Relaxed structures: Cu3Al

The crystal structure of Cu3Al was changed from Pmmm to P63/mmc, Pm-3m, Pmmn or Fm-3m. The composition was held, and the atoms and the lattice relaxed within each structure's symmetry.

Cu3Al (Pmmm), relaxed in LAK (VASP):
{"group": "Pmmm", "cell": {"a": 2.775, "b": 3.41, "c": 5.373}, "sites": [["Al", "1c", 0, 0, 0.5], ["Cu", "1a", 0, 0, 0], ["Cu", "2t", 0.5, 0.5, 0.2458]]}

Cu3Al (P63/mmc), relaxed in PBEsol (Quantum ESPRESSO):
{"group": "P6_3/mmc", "cell": {"a": 5.14, "c": 4.162}, "sites": [["Al", "2d", "1/3", "2/3", 0.75], ["Cu", "6h", 0.1654, 0.3307, 0.25]]}

Cu3Al (Pmmn), relaxed in PBEsol (Quantum ESPRESSO):
{"group": "Pmmn", "origin": 2, "cell": {"a": 4.172, "b": 5.088, "c": 4.485}, "sites": [["Al", "2a", 0.25, 0.25, 0.3378], ["Cu", "2b", 0.25, 0.75, 0.3345], ["Cu", "4e", 0.25, 0.5011, 0.8384]]}
